Relaxed structures: Ta2O5

The crystal structure of Ta2O5 was changed from Pmm2 to Pmmn, I4/mmm or Pbam. The composition was held, and the atoms and the lattice relaxed within each structure's symmetry.

Ta2O5 (Pmm2), unstable to distortion according to a learned potential, relaxed in LDA (Quantum ESPRESSO):
{"group": "Pmm2", "cell": {"a": 3.786, "b": 7.198, "c": 6.121}, "sites": [["O", "1a", 0, 0, 0.1151], ["O", "1b", 0, 0.5, 0.863], ["O", "1c", 0.5, 0, 0.4263], ["O", "1d", 0.5, 0.5, 0.5641], ["O", "2g", 0, 0.1742, 0.7026], ["O", "2g", 0, 0.2974, 0.3307], ["O", "2h", 0.5, 0.2764, 0.0252], ["Ta", "1a", 0, 0, 0.4596], ["Ta", "1b", 0, 0.5, 0.5312], ["Ta", "2g", 0, 0.2524, 0.9989]]}

Ta2O5 (Pmmn), relaxed in LDA (Quantum ESPRESSO):
{"group": "Pmmn", "origin": 2, "cell": {"a": 3.794, "b": 12.871, "c": 3.822}, "sites": [["O", "2a", 0.25, 0.25, 0.9991], ["O", "4e", 0.25, 0.0997, 0.4985], ["O", "4e", 0.25, 0.5646, 0.0004], ["Ta", "4e", 0.25, 0.1038, 0.9962]]}

Ta2O5 (I4/mmm), unstable to distortion according to a learned potential, relaxed in LDA (Quantum ESPRESSO):
{"group": "I4/mmm", "cell": {"a": 5.185, "c": 9.495}, "sites": [["O", "2a", 0, 0, 0], ["O", "8f", 0.25, 0.25, 0.25], ["Ta", "4e", 0, 0, 0.1964]]}

Ta2O5 (Pbam), relaxed in LDA (Quantum ESPRESSO):
{"group": "Pbam", "cell": {"a": 5.606, "b": 11.644, "c": 3.511}, "sites": [["O", "2b", 0, 0, 0.5], ["O", "4g", 0.2133, 0.3923, 0], ["O", "4h", 0.0698, 0.239, 0.5], ["Ta", "4h", 0.1756, 0.8608, 0.5]]}
